Relaxed structures: NaSnGaF6

One point defect at a time was put into NaSnGaF6: F vacancy; F interstitial; Cu interstitial. The perfect cell has 27 atoms. Its lattice was held, and the atoms relaxed.

NaSnGaF6 (P312), relaxed in HSE06:
{"group": "P312", "cell": {"a": 5.513, "c": 5.018}, "sites": [["F", "6l", 0.0475, 0.3823, 0.2149], ["Ga", "1c", "1/3", "2/3", 0], ["Na", "1a", 0, 0, 0], ["Sn", "1f", "2/3", "1/3", 0.5]]}

NaSnGaF6 (P312), relaxed in PBEsol:
{"group": "P312", "cell": {"a": 5.505, "c": 4.943}, "sites": [["F", "6l", 0.046, 0.3806, 0.2186], ["Ga", "1c", "1/3", "2/3", 0], ["Na", "1a", 0, 0, 0], ["Sn", "1f", "2/3", "1/3", 0.5]]}

NaSnGaF6 (P312), relaxed in r2SCAN+rVV10:
{"group": "P312", "cell": {"a": 5.473, "c": 4.894}, "sites": [["F", "6l", 0.0486, 0.3788, 0.2194], ["Ga", "1c", "1/3", "2/3", 0], ["Na", "1a", 0, 0, 0], ["Sn", "1f", "2/3", "1/3", 0.5]]}

A neutral F vacancy in NaSnGaF6 (P312), 27-atom cell, spin-polarized, relaxed in HSE06:
26
Lattice="5.5126 0 5.0185 -2.7563 4.774 5.0185 -2.7563 -4.774 5.0185" pbc="T T T"
F -1.838 -2.967 3.883
F 1.287 -1.623 3.949
F 0.861 1.859 3.884
F -1.598 3.059 3.927
F -2.136 -0.213 4.001
F 3.542 -0.129 4.032
Na -0.005 -0.044 4.887
Ga -0.017 3.139 5.044
Ga -2.798 -1.616 5.099
Ga 2.794 -1.525 5.06
F -0.681 1.71 6.048
F 1.89 -0.24 6.149
F -1.145 -1.513 6.174
Sn 0.004 -3.087 7.523
Sn -2.802 1.546 7.499
Sn 2.695 1.604 7.526
F 1.019 -1.652 8.9
F 1.004 1.89 8.904
F -2.057 -0.227 8.99
Na -5.449 -0.009 9.922
Na -0.034 0.019 9.982
F -3.639 -0.356 11.116
F -0.632 1.827 11.091
F 1.599 3.288 11.137
F -1.192 -1.592 11.15
F 1.854 -0.191 11.217

A neutral F vacancy in NaSnGaF6 (P312), 27-atom cell, spin-polarized, relaxed in PBEsol:
26
Lattice="5.5051 0 4.9427 -2.7525 4.7675 4.9427 -2.7525 -4.7675 4.9427" pbc="T T T"
F -1.835 -2.948 3.841
F 0.848 1.842 3.814
F 1.266 -1.643 3.874
F -2.129 -0.176 3.92
F 3.527 -0.128 3.939
F -1.603 3.047 3.866
Na -0.008 -0.042 4.806
Ga 2.794 -1.538 4.978
Ga -0.014 3.136 4.969
F -0.688 1.708 6.001
F -1.139 -1.501 6.103
F 1.886 -0.236 6.068
Sn 0.005 -3.115 7.37
Sn -2.775 1.557 7.371
Sn 2.723 1.584 7.38
F 1.035 -1.674 8.775
F -2.056 -0.208 8.84
F 0.996 1.878 8.778
Na -0.026 0.019 9.809
Ga 2.704 -1.609 9.962
F -1.182 -1.579 10.994
F -3.635 -0.34 10.978
F -0.649 1.814 10.958
F 1.603 3.3 10.995
F 1.841 -0.19 11.069
Na 0.059 -0.005 14.695

A neutral F vacancy in NaSnGaF6 (P312), 27-atom cell, spin-polarized, relaxed in r2SCAN:
26
Lattice="5.4883 0 4.9461 -2.7441 4.753 4.9461 -2.7441 -4.753 4.9461" pbc="T T T"
F -1.711 -2.91 3.846
F 0.933 1.882 3.816
F 1.263 -1.747 3.923
F 3.439 -0.086 3.942
F -1.585 2.943 3.892
Na -0.016 -0.063 4.725
Ga 2.793 -1.517 5.009
Ga -0.006 3.118 5.005
Ga -2.804 -1.611 5.073
F -0.524 1.642 6.01
F -1.189 -1.375 6.145
F 4.342 -1.328 6.051
F 1.8 -0.293 6.077
F -0.978 4.31 6.056
Sn -2.778 1.542 7.342
Sn 0.001 -3.064 7.356
Sn 2.704 1.579 7.354
F 0.995 -1.701 8.758
F 1.065 1.92 8.777
F -2.129 -0.17 8.875
F 3.284 -0.174 8.906
Na -0.035 0.038 9.746
F -1.17 -1.487 11.009
F -0.477 1.786 10.999
F 1.741 -0.285 11.1
Na 0.068 -0.006 14.602

A neutral F vacancy in NaSnGaF6 (P312), 27-atom cell, spin-polarized, relaxed in r2SCAN+rVV10:
26
Lattice="5.4731 0 4.8941 -2.7366 4.7399 4.8941 -2.7366 -4.7399 4.8941" pbc="T T T"
F -1.665 -2.884 3.818
F 0.951 1.883 3.772
F 3.398 -0.072 3.879
F -1.577 2.897 3.862
Na -0.026 -0.067 4.64
Ga -2.805 -1.614 5.041
Ga 2.789 -1.514 4.961
Ga 0.001 3.108 4.966
F 4.325 -1.26 6.003
F 1.763 -0.313 6.018
F -0.466 1.623 5.982
F -1.003 4.275 6.015
F -1.203 -1.319 6.107
Sn 0.002 -3.061 7.24
Sn -2.762 1.541 7.239
Sn 2.707 1.567 7.244
F 0.994 -1.727 8.667
F 1.082 1.933 8.688
F 3.242 -0.16 8.821
F -2.146 -0.149 8.783
F -1.488 2.95 8.78
Na -0.029 0.046 9.601
F -1.158 -1.442 10.904
F -0.426 1.767 10.909
F 1.692 -0.326 11.011
Na 0.072 -0.007 14.399

A neutral F interstitial in NaSnGaF6 (P312), 27-atom cell, spin-polarized, relaxed in HSE06:
28
Lattice="5.5126 0 5.0185 -2.7563 4.774 5.0185 -2.7563 -4.774 5.0185" pbc="T T T"
F 1.137 -1.474 3.913
F -1.788 -0.1 3.878
F 0.659 2.016 4.005
F 3.54 -0.272 4.091
F -1.815 3.049 4.227
F -1.49 -2.687 4.307
Ga 2.627 -1.587 5.033
Ga -2.576 -1.374 5.109
Na 0.096 0.168 5.108
Ga -0.16 3.238 5.183
F -3.178 0.22 5.912
F -3.374 -2.678 6.178
F 1.976 -0.268 6.212
F -1.08 -1.325 6.341
F -0.809 1.891 6.302
Sn -0.074 -3.085 7.492
Sn -3.155 1.474 7.618
Sn 2.705 1.648 7.741
F -2.375 -0.079 8.907
F 1.409 -1.416 9.056
F 0.776 1.805 9.064
Na 2.709 -4.572 9.958
Na 0.051 0.027 10.292
F -1.122 1.847 11.005
F -1.322 -1.401 11.144
F -3.66 -0.061 11.188
F 1.402 2.927 11.345
F 0.623 0.477 12.638

A neutral F interstitial in NaSnGaF6 (P312), 27-atom cell, spin-polarized, relaxed in r2SCAN:
28
Lattice="5.4883 0 4.9461 -2.7441 4.753 4.9461 -2.7441 -4.753 4.9461" pbc="T T T"
F 1.112 -1.467 3.826
F -1.737 -0.133 3.78
F 0.637 2 3.946
F 3.517 -0.272 3.995
F -1.831 3.037 4.181
F -1.445 -2.701 4.306
Ga 2.613 -1.591 4.945
Ga -2.546 -1.358 5.037
Na 0.094 0.167 5.035
Ga -0.17 3.228 5.122
F -3.167 0.264 5.768
F -3.358 -2.646 6.12
F 1.951 -0.283 6.126
F -0.815 1.865 6.239
F -1.083 -1.264 6.294
Sn -0.075 -3.07 7.399
Sn -3.107 1.49 7.507
Sn 2.698 1.637 7.613
F -2.347 -0.091 8.799
F 1.422 -1.424 8.899
F 0.756 1.783 8.895
Na 2.687 -4.541 9.818
Na 0.055 0.013 10.136
F -1.128 1.816 10.827
F -1.323 -1.397 11.021
F -3.67 -0.072 11.066
F 1.396 2.938 11.162
F 0.633 0.487 12.455

A neutral F interstitial in NaSnGaF6 (P312), 27-atom cell, spin-polarized, relaxed in r2SCAN+rVV10:
28
Lattice="5.4731 0 4.8941 -2.7366 4.7399 4.8941 -2.7366 -4.7399 4.8941" pbc="T T T"
F -1.71 -0.169 3.709
F 1.094 -1.467 3.77
F 3.499 -0.26 3.931
F 0.632 1.987 3.907
F -1.827 3.033 4.137
F -1.423 -2.713 4.3
Ga 2.604 -1.59 4.882
Ga -2.533 -1.351 4.983
Na 0.085 0.162 4.982
Ga -0.172 3.219 5.08
F -3.161 0.291 5.667
F -3.365 -2.627 6.071
F 1.938 -0.28 6.057
F -0.823 1.85 6.191
F -1.098 -1.225 6.256
Sn -0.073 -3.053 7.345
Sn -3.078 1.496 7.429
Sn 2.697 1.63 7.511
F -2.317 -0.091 8.722
F 1.419 -1.434 8.788
F 0.734 1.777 8.773
Na 2.672 -4.533 9.731
Na 0.049 0.01 10.02
F -1.123 1.809 10.716
F -1.311 -1.408 10.927
F -3.666 -0.084 10.977
F 1.402 2.949 11.028
F 0.644 0.49 12.323

A neutral Cu interstitial in NaSnGaF6 (P312), 27-atom cell, spin-polarized, relaxed in HSE06:
28
Lattice="5.5126 0 5.0185 -2.7563 4.774 5.0185 -2.7563 -4.774 5.0185" pbc="T T T"
Na 0.002 0.063 0.122
F 1.209 -1.344 3.823
F -1.986 -0.312 3.879
F 0.309 1.637 3.864
Ga -0.067 3.141 4.896
Na -0.077 -0.079 5.154
F -1.274 -1.82 5.977
F -0.998 1.858 6.049
F 1.491 2.922 6.011
F 1.969 0.152 6.152
Cu 3.122 -2.171 6.85
F -3.333 3.305 6.766
Sn 2.675 1.612 7.462
Sn -0.255 -3.313 7.63
Sn -2.358 1.55 7.687
F 0.264 1.561 8.504
F 1.027 4.408 8.681
F 3.29 -2.917 8.773
F 1.129 -1.482 8.855
F -4.343 -1.274 8.944
F -1.719 -0.573 8.856
Ga 0.122 3.095 9.627
Ga 2.64 -1.556 9.983
Na -0.059 -0.085 10.179
F 1.738 -2.91 11.001
F -3.384 -0.168 11.069
F 1.998 -0.164 11.064
F -1.169 1.455 11.508

A neutral Cu interstitial in NaSnGaF6 (P312), 27-atom cell, spin-polarized, relaxed in PBEsol:
28
Lattice="5.5051 0 4.9427 -2.7525 4.7675 4.9427 -2.7525 -4.7675 4.9427" pbc="T T T"
Na 0.004 0.069 0.125
F -0.581 -1.42 1.717
F 1.211 -1.358 3.736
F -1.982 -0.296 3.827
F 0.312 1.618 3.768
Ga -0.08 3.128 4.821
Na -0.042 -0.093 5.106
F -1.265 -1.811 5.928
F -1.025 1.827 5.948
F 1.484 2.892 5.919
F 2.026 0.085 6.05
Cu 3.125 -2.134 6.738
Sn 2.67 1.578 7.411
Sn -0.254 -3.276 7.559
Sn -2.442 1.517 7.568
F 0.327 1.517 8.36
F 1.053 4.419 8.504
F 3.292 -2.915 8.645
F 1.108 -1.476 8.726
F -1.725 -0.572 8.682
F -4.354 -1.291 8.764
Ga 0.139 3.09 9.45
Ga 2.631 -1.552 9.858
Na -0.087 -0.074 10.066
F 1.741 -2.902 10.874
F -3.382 -0.159 10.895
F 1.996 -0.134 10.935
F -1.19 1.539 11.279

A neutral Cu interstitial in NaSnGaF6 (P312), 27-atom cell, spin-polarized, relaxed in r2SCAN:
28
Lattice="5.4883 0 4.9461 -2.7441 4.753 4.9461 -2.7441 -4.753 4.9461" pbc="T T T"
F -0.557 -1.398 1.755
F 1.271 -1.249 3.756
F 0.208 1.582 3.757
F -1.913 -0.322 3.852
Ga -0.075 3.107 4.8
Na -2.732 -4.672 5.079
Na -0.025 -0.094 5.18
F -1.281 -1.893 5.912
F -1.081 1.857 5.934
F 1.467 2.812 5.908
F 2.073 0.084 6.119
F 1.516 -3.164 6.326
Cu 3.131 -2.121 6.716
Sn 2.721 1.573 7.431
Sn -0.259 -3.295 7.564
Sn -2.344 1.577 7.65
F 0.094 1.485 8.309
F 1.122 4.339 8.44
F 3.174 -2.903 8.63
F 1.109 -1.377 8.735
F -1.671 -0.642 8.68
F -4.302 -1.199 8.754
Ga 0.209 3.042 9.404
Ga 2.609 -1.536 9.852
Na -0.106 -0.085 10.12
F 1.661 -2.893 10.874
F -3.329 -0.158 10.907
F 2.005 -0.153 10.949

A neutral Cu interstitial in NaSnGaF6 (P312), 27-atom cell, spin-polarized, relaxed in r2SCAN+rVV10:
28
Lattice="5.4731 0 4.8941 -2.7366 4.7399 4.8941 -2.7366 -4.7399 4.8941" pbc="T T T"
F -0.561 -1.368 1.749
F 1.311 -1.217 3.702
F 0.157 1.561 3.676
F -1.887 -0.308 3.832
Ga -0.086 3.088 4.739
Na -2.725 -4.65 5.027
Na 0.026 -0.093 5.173
F -1.138 1.851 5.842
F 1.435 2.742 5.837
F -1.275 -1.896 5.864
F 2.131 0.04 6.117
F 1.48 -3.089 6.224
Cu 3.12 -2.088 6.612
Sn 2.756 1.54 7.427
Sn -0.259 -3.281 7.51
Sn -2.356 1.572 7.595
F 0.044 1.434 8.166
F 1.162 4.322 8.282
F 3.132 -2.88 8.532
F -4.285 -1.164 8.625
F -1.658 -0.663 8.568
F 1.098 -1.332 8.663
Ga 0.266 2.995 9.23
Ga 2.597 -1.521 9.768
Na -0.142 -0.101 10.076
F 1.647 -2.882 10.788
F -3.31 -0.152 10.79
F 2.003 -0.134 10.866
